Relaxed structures: Si4Ge3Sn

One point defect at a time was put into Si4Ge3Sn: Si vacancy (site 4 of 4); Ge vacancy (next to 4 Si). The perfect cell has 32 atoms. Its lattice was held, and the atoms relaxed.

A neutral Si vacancy (site 4 of 4) in Si4Ge3Sn (P3m1), 32-atom cell, relaxed in PBEsol (GPAW):
{"group": "P3m1", "cell": {"a": 7.949, "c": 13.226}, "sites": [["Ge", "1b", "1/3", "2/3", 0.5524], ["Ge", "1c", "2/3", "1/3", 0.2672], ["Ge", "1c", "2/3", "1/3", 0.9689], ["Ge", "3d", 0.1696, 0.3392, 0.9752], ["Ge", "3d", 0.1739, 0.3478, 0.2596], ["Ge", "3d", 0.3306, 0.1653, 0.5492], ["Si", "1b", "1/3", "2/3", 0.1712], ["Si", "1b", "1/3", "2/3", 0.7345], ["Si", "1c", "2/3", "1/3", 0.7849], ["Si", "3d", 0.1661, 0.3322, 0.7906], ["Si", "3d", 0.3319, 0.1659, 0.2097], ["Si", "3d", 0.3321, 0.166, 0.732], ["Si", "3d", 0.3348, 0.1674, 0.0314], ["Sn", "1c", "2/3", "1/3", 0.4662], ["Sn", "3d", 0.1686, 0.3372, 0.4612]]}

A neutral Ge vacancy (next to 4 Si) in Si4Ge3Sn (P3m1), 32-atom cell, relaxed in PBEsol (GPAW):
{"group": "P3m1", "cell": {"a": 7.949, "c": 13.226}, "sites": [["Ge", "1a", 0, 0, 0.2622], ["Ge", "1c", "2/3", "1/3", 0.5475], ["Ge", "3d", 0, 0.5, 0.9675], ["Ge", "3d", 0.0018, 0.5009, 0.2642], ["Ge", "3d", 0.1644, 0.3288, 0.5537], ["Si", "1a", 0, 0, 0.8139], ["Si", "1c", "2/3", "1/3", 0.0279], ["Si", "1c", "2/3", "1/3", 0.2075], ["Si", "1c", "2/3", "1/3", 0.7297], ["Si", "3d", 0.0002, 0.5001, 0.7843], ["Si", "3d", 0.1601, 0.3203, 0.021], ["Si", "3d", 0.1616, 0.3233, 0.7374], ["Si", "3d", 0.1671, 0.3341, 0.2002], ["Sn", "1a", 0, 0, 0.462], ["Sn", "3d", 0.0039, 0.502, 0.4653]]}
